Relaxed structures: Sn2Ge3Se3Te2

One point defect at a time was put into Sn2Ge3Se3Te2: Ge vacancy (site 1 of 3); Sn-on-Ge antisite (site 1 of 3); Te-on-Sn antisite (6-fold site). The perfect cell has 30 atoms. Its lattice was held, and the atoms relaxed.

Sn2Ge3Se3Te2 (Cm), relaxed in PBEsol (VASP):
{"group": "Cm", "cell": {"a": 7.147, "b": 4.126, "c": 17.383, "beta": 97.88}, "sites": [["Ge", "2a", 0.1993, 0, 0.5927], ["Ge", "2a", 0.3002, 0.5, 0.389], ["Ge", "2a", 0.4062, 0, 0.2118], ["Se", "2a", 0.1029, 0, 0.3118], ["Se", "2a", 0.2981, 0, 0.9009], ["Se", "2a", 0.3951, 0.5, 0.6939], ["Sn", "2a", 0.0949, 0.5, 0.7856], ["Sn", "2a", 0.498, 0.5, 0.9927], ["Te", "2a", 0.2063, 0.5, 0.1205], ["Te", "2a", 0.499, 0, 0.5011]]}

A neutral Ge vacancy (site 1 of 3) in Sn2Ge3Se3Te2 (Cm), 30-atom cell, relaxed in PBEsol (VASP):
29
Lattice="0 7.1472 0 6.1897 -3.5736 0 -2.0632 -1.1912 -17.2192" pbc="T T T"
Te 0.022 0.012 -15.208
Te 4.123 -0.012 -15.211
Te 2.051 3.576 -15.211
Ge 4.129 -2.5 -13.498
Ge 2.155 1.244 -13.496
Ge -0.101 4.825 -13.498
Se 4.117 2.377 -11.999
Se 2.076 -1.192 -11.898
Se 0.006 2.394 -11.898
Ge 4.124 -0.173 -10.371
Ge 0.139 0.08 -10.363
Ge 1.912 3.658 -10.371
Te 4.128 -2.399 -8.625
Te 2.074 1.198 -8.63
Te -0.014 4.775 -8.625
Ge 2.053 -1.189 -7.019
Ge -0.003 2.373 -7.019
Se 4.133 -0.072 -5.297
Se 0.07 0.041 -5.32
Se 2.004 3.615 -5.297
Sn 4.13 -2.376 -3.709
Sn 2.062 1.19 -3.718
Sn 0.007 4.765 -3.709
Se 2.065 -1.196 -1.772
Se -0.003 2.387 -1.772
Se 4.129 2.384 -1.669
Sn 4.121 0 -0.102
Sn 2.061 3.569 -0.102
Sn -0.001 -0.001 -0.029

A neutral Sn-on-Ge antisite (site 1 of 3) in Sn2Ge3Se3Te2 (Cm), 30-atom cell, relaxed in PBEsol (VASP):
30
Lattice="0 7.1472 0 6.1897 -3.5736 0 -2.0632 -1.1912 -17.2192" pbc="T T T"
Te 0.006 0.004 -15.158
Te 4.127 0 -15.158
Te 2.064 3.574 -15.158
Ge 4.114 -2.395 -13.573
Ge 2.057 1.188 -13.57
Ge -0.017 4.761 -13.573
Se 2.068 -1.19 -11.898
Se 0.003 2.386 -11.898
Se 4.135 2.387 -11.908
Ge -0.021 -0.012 -10.555
Ge 4.105 -0.003 -10.559
Ge 2.05 3.557 -10.559
Te 4.135 -2.298 -8.676
Te 2 1.155 -8.674
Te 0.077 4.73 -8.676
Ge 2.055 -1.195 -7.03
Ge -0.008 2.377 -7.03
Sn 4.122 2.38 -6.936
Se 0.059 0.034 -5.228
Se 4.142 -0.046 -5.218
Se 2.031 3.611 -5.218
Sn 4.128 -2.397 -3.621
Sn 2.075 1.198 -3.624
Sn -0.012 4.773 -3.621
Se 2.074 -1.184 -1.699
Se 0.012 2.388 -1.699
Se 4.135 2.387 -1.674
Sn -0.002 -0.001 -0.09
Sn 4.124 -0.006 -0.09
Sn 2.057 3.574 -0.09

A neutral Te-on-Sn antisite (6-fold site) in Sn2Ge3Se3Te2 (Cm), 30-atom cell, relaxed in PBEsol (VASP):
30
Lattice="0 7.1472 0 6.1897 -3.5736 0 -2.0632 -1.1912 -17.2192" pbc="T T T"
Te 0.004 -0.013 -15.155
Te 4.117 0.009 -15.155
Te 2.013 3.544 -15.133
Ge 2 1.16 -13.556
Ge -0.058 4.726 -13.556
Ge 4.041 -2.432 -13.537
Se 2.129 -1.203 -11.868
Se 0.052 2.412 -11.886
Se 4.149 2.445 -11.868
Ge 4.083 -0.089 -10.485
Ge -0.099 0.007 -10.485
Ge 2.029 3.554 -10.527
Te 4.239 -2.317 -8.653
Te 2.15 1.226 -8.613
Te 0.073 4.822 -8.613
Ge 0.005 2.386 -7.05
Ge 2.027 -1.122 -6.966
Ge 4.168 2.316 -6.966
Se 0.216 -0.017 -5.43
Se 4.22 0.196 -5.43
Se 2.164 3.632 -5.206
Te 4.071 -2.414 -3.672
Sn 2.093 1.151 -3.668
Sn -0.02 4.811 -3.668
Se -0.063 2.346 -1.824
Se 1.989 -1.175 -1.609
Se 4.103 2.311 -1.609
Sn 4.085 -0.038 -0.08
Sn 1.97 3.52 -0.112
Sn 6.136 3.556 -0.08
